Relaxed structures: Ba2BiNbO6

In Ba2BiNbO6, every Ba atom was replaced by Ca, Sr or Pb. Each began in the structure of Ba2BiNbO6, and the atoms and the lattice relaxed within its symmetry.

Pb2BiNbO6 (Pmm2), unstable to distortion according to a learned potential, relaxed in PBEsol (VASP):
{"group": "Pmm2", "cell": {"a": 3.904, "b": 7.922, "c": 5.405}, "sites": [["Bi", "1c", 0.5, 0, 0.3657], ["Nb", "1d", 0.5, 0.5, 0.4129], ["O", "1a", 0, 0, 0.5616], ["O", "1b", 0, 0.5, 0.5022], ["O", "1c", 0.5, 0, 0.9511], ["O", "1d", 0.5, 0.5, 0.0831], ["O", "2h", 0.5, 0.2699, 0.5423], ["Pb", "2g", 0, 0.2275, 0.8293]]}

Sr2BiNbO6 (Pmm2), held on the lattice of Ba2BiNbO6, relaxed in PBEsol (VASP):
{"group": "Pmm2", "cell": {"a": 4.079, "b": 7.993, "c": 5.294}, "sites": [["Bi", "1c", 0.5, 0, 0.383], ["Nb", "1d", 0.5, 0.5, 0.4128], ["O", "1a", 0, 0, 0.5457], ["O", "1b", 0, 0.5, 0.483], ["O", "1c", 0.5, 0, 0.971], ["O", "1d", 0.5, 0.5, 0.0685], ["O", "2h", 0.5, 0.2813, 0.5561], ["Sr", "2g", 0, 0.2359, 0.8217]]}
